Relaxed structures: HfRu3C

One point defect at a time was put into HfRu3C: C vacancy; Ru vacancy; Hf-on-Ru antisite. The perfect cell has 40 atoms. Its lattice was held, and the atoms relaxed.

HfRu3C (Pm-3m), relaxed in r2SCAN+SOC:
{"group": "Pm-3m", "cell": {"a": 4.059}, "sites": [["C", "1b", 0.5, 0.5, 0.5], ["Hf", "1a", 0, 0, 0], ["Ru", "3c", 0, 0.5, 0.5]]}

A neutral C vacancy in HfRu3C (Pm-3m), 40-atom cell, relaxed in r2SCAN:
{"group": "Pm-3m", "cell": {"a": 8.12}, "sites": [["C", "1b", 0.5, 0.5, 0.5], ["C", "3c", 0, 0.5, 0.5], ["C", "3d", 0, 0, 0.5], ["Hf", "8g", 0.2445, 0.2445, 0.2445], ["Ru", "6e", 0, 0, 0.249], ["Ru", "6f", 0.2499, 0.5, 0.5], ["Ru", "12h", 0, 0.2506, 0.5]]}

A neutral C vacancy in HfRu3C (Pm-3m), 40-atom cell, relaxed in PBEsol:
{"group": "Pm-3m", "cell": {"a": 8.078}, "sites": [["C", "1b", 0.5, 0.5, 0.5], ["C", "3c", 0, 0.5, 0.5], ["C", "3d", 0, 0, 0.5], ["Hf", "8g", 0.2448, 0.2448, 0.2448], ["Ru", "6e", 0, 0, 0.2485], ["Ru", "6f", 0.2499, 0.5, 0.5], ["Ru", "12h", 0, 0.2506, 0.5]]}

A neutral C vacancy in HfRu3C (Pm-3m), 40-atom cell, relaxed in r2SCAN+SOC:
{"group": "Pm-3m", "cell": {"a": 8.118}, "sites": [["C", "1b", 0.5, 0.5, 0.5], ["C", "3c", 0, 0.5, 0.5], ["C", "3d", 0, 0, 0.5], ["Hf", "8g", 0.2445, 0.2445, 0.2445], ["Ru", "6e", 0, 0, 0.249], ["Ru", "6f", 0.2499, 0.5, 0.5], ["Ru", "12h", 0, 0.2506, 0.5]]}

A neutral Ru vacancy in HfRu3C (Pm-3m), 40-atom cell, relaxed in r2SCAN:
{"group": "P4/mmm", "cell": {"a": 8.12, "c": 8.12}, "sites": [["C", "2g", 0, 0, 0.2242], ["C", "2h", 0.5, 0.5, 0.2506], ["C", "4i", 0, 0.5, 0.249], ["Hf", "4j", 0.2442, 0.2442, 0], ["Hf", "4k", 0.2484, 0.2484, 0.5], ["Ru", "1b", 0, 0, 0.5], ["Ru", "1c", 0.5, 0.5, 0], ["Ru", "1d", 0.5, 0.5, 0.5], ["Ru", "2e", 0, 0.5, 0.5], ["Ru", "2f", 0, 0.5, 0], ["Ru", "8s", 0, 0.2477, 0.2565], ["Ru", "8t", 0.2491, 0.5, 0.2476]]}

A neutral Ru vacancy in HfRu3C (Pm-3m), 40-atom cell, relaxed in PBEsol:
{"group": "P4/mmm", "cell": {"a": 8.078, "c": 8.078}, "sites": [["C", "2g", 0, 0, 0.2257], ["C", "2h", 0.5, 0.5, 0.2506], ["C", "4i", 0, 0.5, 0.2491], ["Hf", "4j", 0.2443, 0.2443, 0], ["Hf", "4k", 0.2488, 0.2488, 0.5], ["Ru", "1b", 0, 0, 0.5], ["Ru", "1c", 0.5, 0.5, 0], ["Ru", "1d", 0.5, 0.5, 0.5], ["Ru", "2e", 0, 0.5, 0.5], ["Ru", "2f", 0, 0.5, 0], ["Ru", "8s", 0, 0.2479, 0.2566], ["Ru", "8t", 0.2492, 0.5, 0.2475]]}

A neutral Ru vacancy in HfRu3C (Pm-3m), 40-atom cell, relaxed in r2SCAN+SOC:
{"group": "P4/mmm", "cell": {"a": 8.118, "c": 8.118}, "sites": [["C", "2g", 0, 0, 0.2241], ["C", "2h", 0.5, 0.5, 0.2506], ["C", "4i", 0, 0.5, 0.249], ["Hf", "4j", 0.2442, 0.2442, 0], ["Hf", "4k", 0.2484, 0.2484, 0.5], ["Ru", "1b", 0, 0, 0.5], ["Ru", "1c", 0.5, 0.5, 0], ["Ru", "1d", 0.5, 0.5, 0.5], ["Ru", "2e", 0, 0.5, 0.5], ["Ru", "2f", 0, 0.5, 0], ["Ru", "8s", 0, 0.2477, 0.2565], ["Ru", "8t", 0.2492, 0.5, 0.2476]]}

A neutral Hf-on-Ru antisite in HfRu3C (Pm-3m), 40-atom cell, relaxed in r2SCAN:
{"group": "P4/mmm", "cell": {"a": 8.12, "c": 8.12}, "sites": [["C", "2g", 0, 0, 0.2576], ["C", "2h", 0.5, 0.5, 0.252], ["C", "4i", 0, 0.5, 0.2496], ["Hf", "1a", 0, 0, 0], ["Hf", "4j", 0.2594, 0.2594, 0], ["Hf", "4k", 0.2501, 0.2501, 0.5], ["Ru", "1b", 0, 0, 0.5], ["Ru", "1c", 0.5, 0.5, 0], ["Ru", "1d", 0.5, 0.5, 0.5], ["Ru", "2e", 0, 0.5, 0.5], ["Ru", "2f", 0, 0.5, 0], ["Ru", "8s", 0, 0.2511, 0.2527], ["Ru", "8t", 0.2498, 0.5, 0.2511]]}

A neutral Hf-on-Ru antisite in HfRu3C (Pm-3m), 40-atom cell, relaxed in PBEsol:
{"group": "P4/mmm", "cell": {"a": 8.078, "c": 8.078}, "sites": [["C", "2g", 0, 0, 0.2575], ["C", "2h", 0.5, 0.5, 0.2518], ["C", "4i", 0, 0.5, 0.2496], ["Hf", "1a", 0, 0, 0], ["Hf", "4j", 0.2588, 0.2588, 0], ["Hf", "4k", 0.2502, 0.2502, 0.5], ["Ru", "1b", 0, 0, 0.5], ["Ru", "1c", 0.5, 0.5, 0], ["Ru", "1d", 0.5, 0.5, 0.5], ["Ru", "2e", 0, 0.5, 0.5], ["Ru", "2f", 0, 0.5, 0], ["Ru", "8s", 0, 0.2511, 0.253], ["Ru", "8t", 0.2498, 0.5, 0.251]]}

A neutral Hf-on-Ru antisite in HfRu3C (Pm-3m), 40-atom cell, relaxed in r2SCAN+SOC:
{"group": "P4/mmm", "cell": {"a": 8.118, "c": 8.118}, "sites": [["C", "2g", 0, 0, 0.2575], ["C", "2h", 0.5, 0.5, 0.252], ["C", "4i", 0, 0.5, 0.2496], ["Hf", "1a", 0, 0, 0], ["Hf", "4j", 0.2594, 0.2594, 0], ["Hf", "4k", 0.2501, 0.2501, 0.5], ["Ru", "1b", 0, 0, 0.5], ["Ru", "1c", 0.5, 0.5, 0], ["Ru", "1d", 0.5, 0.5, 0.5], ["Ru", "2e", 0, 0.5, 0.5], ["Ru", "2f", 0, 0.5, 0], ["Ru", "8s", 0, 0.2511, 0.2526], ["Ru", "8t", 0.2498, 0.5, 0.2511]]}
